Tetragonal Sc4WRu5 from first principles

The starting structure is a calculated one from the Alexandria database (agm006112871).

Method
The geometry is from r2SCAN (our DFT code, 500 eV cutoff) under symmetry constraints. Single-point runs followed with the hybrid HSE06 (our DFT code). Values from PBEsol (our DFT code) and the machine-learned potential SevenNet-l3i5 follow a separate relaxation.

Computing times, on virtual CPUs of a shared AMD EPYC server
Method | k-points | One run
r2SCAN (our DFT code) | 10×10×2 | 65 s on 1 CPU
r2SCAN (VASP) | 10×10×2 | not given
PBEsol (our DFT code) | 10×10×2 | 44 s on 1 CPU
OFR2 (VASP) | 10×10×2 | not given
r2SCAN+SOC (our DFT code) | 10×10×2 | 74 s on 2 CPUs
HSE06 (our DFT code) | 10×10×2 | 58 s on 6 CPUs
SevenNet-l3i5 | n/a | under 1 s on 1 CPU
One run is the wall time to compute the 10-atom cell from scratch, at fixed geometry with those k-points, plus any analysis of its bands, orbitals and charges, which differs between methods.

HSE06 tends to make a metal's bands too wide and its moments too large, so a GGA is often nearer to measurement. The density of states is a broadened average over interpolated bands, and can be 20% or more from the value at the Fermi level itself.

Structure
data_Sc4WRu5
_symmetry_space_group_name_H-M 'P4/mmm'
_symmetry_Int_Tables_number 123
_cell_length_a 3.156
_cell_length_b 3.156
_cell_length_c 16.047
_cell_angle_alpha 90
_cell_angle_beta 90
_cell_angle_gamma 90
loop_
_atom_site_label
_atom_site_fract_x
_atom_site_fract_y
_atom_site_fract_z
Sc1 0 0 0.2038
Sc2 0 0 0.4003
Ru1 0.5 0.5 0.5
Ru2 0.5 0.5 0.0913
Ru3 0.5 0.5 0.2972
W1 0 0 0

Properties
Property | r2SCAN | HSE06 | PBEsol | SevenNet-l3i5
Formation energy (eV/atom) | −0.499 | n/a | −0.426 | −0.510
Volume per atom (Å³) | 15.99 | n/a | 15.61 | 16.24
Bulk modulus (GPa) | n/a | n/a | 176 | 160
Density of states at E_F (states/eV per atom) | 0.52 | 0.35 | 0.60 | n/a
Shear modulus (GPa) | n/a | n/a | 78 | 47
Debye temperature from elasticity (K) | n/a | n/a | 386 | 303

It has no band gap in r2SCAN. It has none in HSE06 either.

Stability
At 0 K, PBEsol finds no imaginary vibration at the zone centre.